Relaxed structures: Al2SnTe

In Al2SnTe, every Te atom was replaced by S or Se. Each began in the structure of Al2SnTe, and the atoms and the lattice relaxed within its symmetry.

Al2SnTe (I-42d), relaxed in r2SCAN+D3(BJ) (our DFT code):
{"group": "I-42d", "cell": {"a": 6.192, "c": 12.475}, "sites": [["Al", "8d", 0.2336, 0.75, 0.125], ["Sn", "4a", 0, 0, 0], ["Te", "4b", 0, 0, 0.5]]}

Al2SnTe (I-42d), relaxed in LDA (CP2K):
{"group": "I-42d", "cell": {"a": 6.135, "c": 12.346}, "sites": [["Al", "8d", 0.2324, 0.75, 0.125], ["Sn", "4a", 0, 0, 0], ["Te", "4b", 0, 0, 0.5]]}

Al2SnS (I-42d), relaxed in LDA (CP2K):
{"group": "I-42d", "cell": {"a": 5.725, "c": 11.607}, "sites": [["Al", "8d", 0.2238, 0.75, 0.625], ["S", "4b", 0, 0, 0.5], ["Sn", "4a", 0, 0, 0]]}

Al2SnSe (I-42d), relaxed in LDA (CP2K):
{"group": "I-42d", "cell": {"a": 5.892, "c": 11.91}, "sites": [["Al", "8d", 0.2422, 0.75, 0.625], ["Se", "4b", 0, 0, 0.5], ["Sn", "4a", 0, 0, 0]]}

Al2SnSe (I-42d), held on the lattice of Al2SnTe, relaxed in LDA (CP2K):
{"group": "I-42d", "cell": {"a": 6.135, "c": 12.346}, "sites": [["Al", "8d", 0.246, 0.75, 0.625], ["Se", "4b", 0, 0, 0.5], ["Sn", "4a", 0, 0, 0]]}
